Relaxed structures: TiTaAlC

In TiTaAlC, every Ti atom was replaced by Zr, Mo or Hf. Each began in the structure of TiTaAlC, and the atoms and the lattice relaxed within its symmetry.

MoTaAlC (P-6m2), relaxed in r2SCAN:
{"group": "P-6m2", "cell": {"a": 3.06, "c": 13.607}, "sites": [["Al", "1a", 0, 0, 0], ["Al", "1d", "1/3", "2/3", 0.5], ["C", "2i", "2/3", "1/3", 0.2563], ["Mo", "2g", 0, 0, 0.3414], ["Ta", "2h", "1/3", "2/3", 0.1638]]}

MoTaAlC (P-6m2), relaxed in PBEsol:
{"group": "P-6m2", "cell": {"a": 3.047, "c": 13.555}, "sites": [["Al", "1a", 0, 0, 0], ["Al", "1d", "1/3", "2/3", 0.5], ["C", "2i", "2/3", "1/3", 0.2566], ["Mo", "2g", 0, 0, 0.3412], ["Ta", "2h", "1/3", "2/3", 0.1642]]}

HfTaAlC (P-6m2), relaxed in PBEsol:
{"group": "P-6m2", "cell": {"a": 3.137, "c": 14.119}, "sites": [["Al", "1a", 0, 0, 0], ["Al", "1d", "1/3", "2/3", 0.5], ["C", "2i", "2/3", "1/3", 0.2422], ["Hf", "2g", 0, 0, 0.3341], ["Ta", "2h", "1/3", "2/3", 0.1559]]}

HfTaAlC (P-6m2), held on the lattice of TiTaAlC, relaxed in r2SCAN:
{"group": "P-6m2", "cell": {"a": 3.057, "c": 13.84}, "sites": [["Al", "1a", 0, 0, 0], ["Al", "1d", "1/3", "2/3", 0.5], ["C", "2i", "2/3", "1/3", 0.243], ["Hf", "2g", 0, 0, 0.337], ["Ta", "2h", "1/3", "2/3", 0.1543]]}

HfTaAlC (P-6m2), held on the lattice of TiTaAlC, relaxed in PBEsol:
{"group": "P-6m2", "cell": {"a": 3.043, "c": 13.768}, "sites": [["Al", "1a", 0, 0, 0], ["Al", "1d", "1/3", "2/3", 0.5], ["C", "2i", "2/3", "1/3", 0.243], ["Hf", "2g", 0, 0, 0.337], ["Ta", "2h", "1/3", "2/3", 0.1545]]}
